Relaxed structures: Be2C

In Be2C, every Be atom was replaced by Ca, Sn or Hg. Each began in the structure of Be2C, and the atoms and the lattice relaxed within its symmetry.

Be2C (Fm-3m), relaxed in r2SCAN (our DFT code):
{"group": "Fm-3m", "cell": {"a": 4.321}, "sites": [["Be", "8c", 0.25, 0.25, 0.25], ["C", "4a", 0, 0, 0]]}

Be2C (Fm-3m), relaxed in LAK (VASP):
{"group": "Fm-3m", "cell": {"a": 4.32}, "sites": [["Be", "8c", 0.25, 0.25, 0.25], ["C", "4a", 0, 0, 0]]}

Ca2C (Fm-3m), unstable to distortion according to a learned potential, relaxed in WC (GPAW):
{"group": "Fm-3m", "cell": {"a": 6.219}, "sites": [["C", "4a", 0, 0, 0], ["Ca", "8c", 0.25, 0.25, 0.25]]}

Sn2C (Fm-3m), unstable to distortion according to a learned potential, relaxed in r2SCAN (our DFT code):
{"group": "Fm-3m", "cell": {"a": 6.312}, "sites": [["C", "4a", 0, 0, 0], ["Sn", "8c", 0.25, 0.25, 0.25]]}

Sn2C (Fm-3m), unstable to distortion according to a learned potential, relaxed in PBEsol (our DFT code):
{"group": "Fm-3m", "cell": {"a": 6.258}, "sites": [["C", "4a", 0, 0, 0], ["Sn", "8c", 0.25, 0.25, 0.25]]}

Sn2C (Fm-3m), unstable to distortion according to a learned potential, relaxed in WC (GPAW):
{"group": "Fm-3m", "cell": {"a": 6.257}, "sites": [["C", "4a", 0, 0, 0], ["Sn", "8c", 0.25, 0.25, 0.25]]}

Sn2C (Fm-3m), unstable to distortion according to a learned potential, relaxed in HSE06 (our DFT code):
{"group": "Fm-3m", "cell": {"a": 6.293}, "sites": [["C", "4a", 0, 0, 0], ["Sn", "8c", 0.25, 0.25, 0.25]]}

Hg2C (Fm-3m), unstable to distortion according to a learned potential, relaxed in r2SCAN (our DFT code):
{"group": "Fm-3m", "cell": {"a": 6.002}, "sites": [["C", "4a", 0, 0, 0], ["Hg", "8c", 0.25, 0.25, 0.25]]}

Hg2C (Fm-3m), unstable to distortion according to a learned potential, relaxed in PBEsol (our DFT code):
{"group": "Fm-3m", "cell": {"a": 5.934}, "sites": [["C", "4a", 0, 0, 0], ["Hg", "8c", 0.25, 0.25, 0.25]]}

Hg2C (Fm-3m), unstable to distortion according to a learned potential, relaxed in WC (GPAW):
{"group": "Fm-3m", "cell": {"a": 5.965}, "sites": [["C", "4a", 0, 0, 0], ["Hg", "8c", 0.25, 0.25, 0.25]]}

Hg2C (Fm-3m), unstable to distortion according to a learned potential, relaxed in LAK (VASP):
{"group": "Fm-3m", "cell": {"a": 6.211}, "sites": [["C", "4a", 0, 0, 0], ["Hg", "8c", 0.25, 0.25, 0.25]]}

Hg2C (Fm-3m), unstable to distortion according to a learned potential, relaxed in HSE06 (our DFT code):
{"group": "Fm-3m", "cell": {"a": 5.982}, "sites": [["C", "4a", 0, 0, 0], ["Hg", "8c", 0.25, 0.25, 0.25]]}
